Relaxed structures: ScIn2AlN4

In ScIn2AlN4, one Sc atom in 4 was replaced by Ti or Hf. All runs used one cell of 32 atoms, in which the atoms and the lattice relaxed.

Ti substituting for Sc in ScIn2AlN4 (Amm2), 1 in 4, relaxed in r2SCAN:
{"group": "Imm2", "cell": {"a": 6.819, "b": 13.557, "c": 9.558}, "sites": [["Al", "2a", 0, 0, 0.9976], ["Al", "2b", 0, 0.5, 0.0014], ["Al", "4d", 0, 0.249, 0.9971], ["In", "8e", 0.2455, 0.1257, 0.251], ["In", "8e", 0.2475, 0.3763, 0.2495], ["N", "4c", 0.2352, 0, 0.8894], ["N", "4c", 0.2468, 0.5, 0.8968], ["N", "4d", 0, 0.1152, 0.6113], ["N", "4d", 0, 0.1246, 0.1039], ["N", "4d", 0, 0.3738, 0.6222], ["N", "4d", 0, 0.3747, 0.1026], ["N", "8e", 0.2349, 0.2487, 0.8885], ["Sc", "2b", 0, 0.5, 0.5019], ["Sc", "4d", 0, 0.2489, 0.4994], ["Ti", "2a", 0, 0, 0.4978]]}

Ti substituting for Sc in ScIn2AlN4 (Amm2), 1 in 4, relaxed in PBEsol:
{"group": "Imm2", "cell": {"a": 6.816, "b": 13.539, "c": 9.499}, "sites": [["Al", "2a", 0, 0, 0.0021], ["Al", "2b", 0, 0.5, 0.9986], ["Al", "4d", 0, 0.249, 0.0026], ["In", "8e", 0.2456, 0.1257, 0.7489], ["In", "8e", 0.2475, 0.3763, 0.7506], ["N", "4c", 0.2361, 0, 0.1105], ["N", "4c", 0.2472, 0.5, 0.1033], ["N", "4d", 0, 0.1152, 0.3891], ["N", "4d", 0, 0.1246, 0.8956], ["N", "4d", 0, 0.3738, 0.3784], ["N", "4d", 0, 0.3746, 0.8971], ["N", "8e", 0.2358, 0.2487, 0.1113], ["Sc", "2b", 0, 0.5, 0.4983], ["Sc", "4d", 0, 0.2488, 0.5006], ["Ti", "2a", 0, 0, 0.5029]]}

Hf substituting for Sc in ScIn2AlN4 (Amm2), 1 in 4, relaxed in r2SCAN:
{"group": "Imm2", "cell": {"a": 6.863, "b": 13.626, "c": 9.588}, "sites": [["Al", "2a", 0, 0, 0.0027], ["Al", "2b", 0, 0.5, 0.9998], ["Al", "4d", 0, 0.25, 0.0027], ["Hf", "2a", 0, 0, 0.5026], ["In", "8e", 0.246, 0.3752, 0.7478], ["In", "8e", 0.2473, 0.1264, 0.7517], ["N", "4c", 0.2349, 0, 0.1101], ["N", "4c", 0.2367, 0.5, 0.1094], ["N", "4d", 0, 0.1216, 0.3815], ["N", "4d", 0, 0.1251, 0.8969], ["N", "4d", 0, 0.3744, 0.3801], ["N", "4d", 0, 0.3752, 0.8961], ["N", "8e", 0.2348, 0.2501, 0.1105], ["Sc", "2b", 0, 0.5, 0.4995], ["Sc", "4d", 0, 0.2502, 0.501]]}

Hf substituting for Sc in ScIn2AlN4 (Amm2), 1 in 4, relaxed in PBEsol:
{"group": "Imm2", "cell": {"a": 6.859, "b": 13.606, "c": 9.534}, "sites": [["Al", "2a", 0, 0, 0.0024], ["Al", "2b", 0, 0.5, 0.9996], ["Al", "4d", 0, 0.2501, 0.0025], ["Hf", "2a", 0, 0, 0.503], ["In", "8e", 0.2458, 0.3752, 0.7478], ["In", "8e", 0.2473, 0.1264, 0.7519], ["N", "4c", 0.2358, 0, 0.1099], ["N", "4c", 0.2371, 0.5, 0.1097], ["N", "4d", 0, 0.1217, 0.3816], ["N", "4d", 0, 0.1251, 0.8965], ["N", "4d", 0, 0.3743, 0.3807], ["N", "4d", 0, 0.3751, 0.8957], ["N", "8e", 0.2358, 0.2501, 0.1104], ["Sc", "2b", 0, 0.5, 0.4997], ["Sc", "4d", 0, 0.25, 0.5011]]}
